Orthorhombic Ba2Au3Ga from first principles

This crystal was built from Ba2Au3Ge (Pmm2) by replacing Ge by Ga.

How was it computed?
We optimised the atoms and lattice with plane-wave PBEsol, keeping the symmetry. For comparison we relaxed it with the hybrid HSE06, the machine-learned potential PET-MAD-S 1.6 and r2SCAN.

Computing times, on virtual CPUs of a shared AMD EPYC server
Method | k-points | One run
PBEsol | 8×7×4 | 76 s on 1 CPU
r2SCAN | 8×7×4 | 55 s on 1 CPU
HSE06 | 7×6×3 | 2.2 min on 2 CPUs
PET-MAD-S 1.6 | n/a | under 1 s on 1 CPU
One run is the wall time to compute the 6-atom cell from scratch, at fixed geometry with those k-points, plus any analysis of its bands, orbitals and charges, which differs between methods.

HSE06 tends to make a metal's bands too wide and its moments too large, so a GGA is often nearer to measurement. The density of states is a broadened average over interpolated bands, and can be 20% or more from the value at the Fermi level itself.

Where are the atoms?
The crystal is orthorhombic (Pmm2). Its primitive cell in extended XYZ format, in Å:
6
Lattice="4.2907 0 0 0 4.6609 0 0 0 8.0933" pbc="T T T"
Ga 2.145 2.33 6.602
Ba 0 0 0.044
Ba 0 2.33 3.915
Au 2.145 0 2.706
Au 2.145 0 5.5
Au 2.145 2.33 1.101

What does the calculation predict?
Property | PBEsol | HSE06 | PET-MAD-S 1.6 | r2SCAN
Formation energy (eV/atom) | −0.655 | −0.666 | −0.784 | −0.755
Volume per atom (Å³) | 26.98 | 28.62 | 28.32 | 28.20
Bulk modulus (GPa) | 51 | n/a | 50 | 49
Density of states at E_F (states/eV per atom) | 0.55 | 0.45 | n/a | 0.53
Shear modulus (GPa) | 18 | n/a | 19 | 17
Debye temperature from elasticity (K) | 152 | n/a | 159 | 151
Highest phonon at Γ (cm⁻¹) | 180 | 167 | 184 | 174

It has no band gap in PBEsol. It has none in HSE06 either.

What is known of its stability?
At 0 K, PBEsol finds no imaginary vibration at the zone centre.